Monoclinic BiSb3Se2Te4 from first principles

The starting structure is that of Sb2SeTe2 (R-3m), with 1/4 of the Sb replaced by Bi in one ordered arrangement.

The geometry is from PBE+D3(BJ) (GPAW, 550 eV cutoff) under symmetry constraints. Single-point runs followed with the hybrid PBE0@PBE (GPAW).

Computing times, on virtual CPUs of a shared server
Method | k-points | One run
PBE+D3(BJ) (GPAW) | 6×4×6 | 2.8 min on 8 CPUs
PBE0@PBE (GPAW) | 3×2×3 | 4.7 min on 4 CPUs
One run is the wall time to compute the 10-atom cell from scratch, at fixed geometry with those k-points, plus any analysis of its bands, orbitals and charges, which differs between methods.

The PBE0@PBE k-mesh misses a band edge, which was reached by a step of 0.13 eV along the PBE+D3(BJ) bands. Spin-orbit coupling is left out of the properties listed below, though the crystal holds Bi and Te. A review of the runs doubts the band gap from PBE0@PBE (GPAW), as the step to a band edge, which was taken from another method's bands, may not hold here.

{"space_group": "Cm (No. 8)", "abc_angstrom": [19.72, 4.207, 7.297], "angles": [90, 97.03, 90], "sites": [["Se", "2a", 0.749, 0, 0.2529], ["Se", "2a", 0.2479, 0, 0.7462], ["Sb", "2a", 0.1597, 0, 0.0536], ["Sb", "2a", 0.3416, 0, 0.4458], ["Sb", "2a", 0.6578, 0, 0.5528], ["Te", "2a", 0.4322, 0, 0.151], ["Te", "2a", 0.0706, 0, 0.3557], ["Te", "2a", 0.9309, 0, 0.6363], ["Te", "2a", 0.5702, 0, 0.8584], ["Bi", "2a", 0.8402, 0, 0.9473]]}

Band gap (eV): PBE0@PBE gives 0.26
Formation energy (eV/atom): PBE+D3(BJ) gives −0.215
Volume per atom (Å³): PBE+D3(BJ) gives 30.04

GLLB-SC in the program GPAW has no result, as it needs a gap in the underlying bands, and they have none.

At 0 K, the machine-learned potential PET-MAD-S 1.6+D3(BJ) finds no imaginary vibration in a supercell of 80 atoms.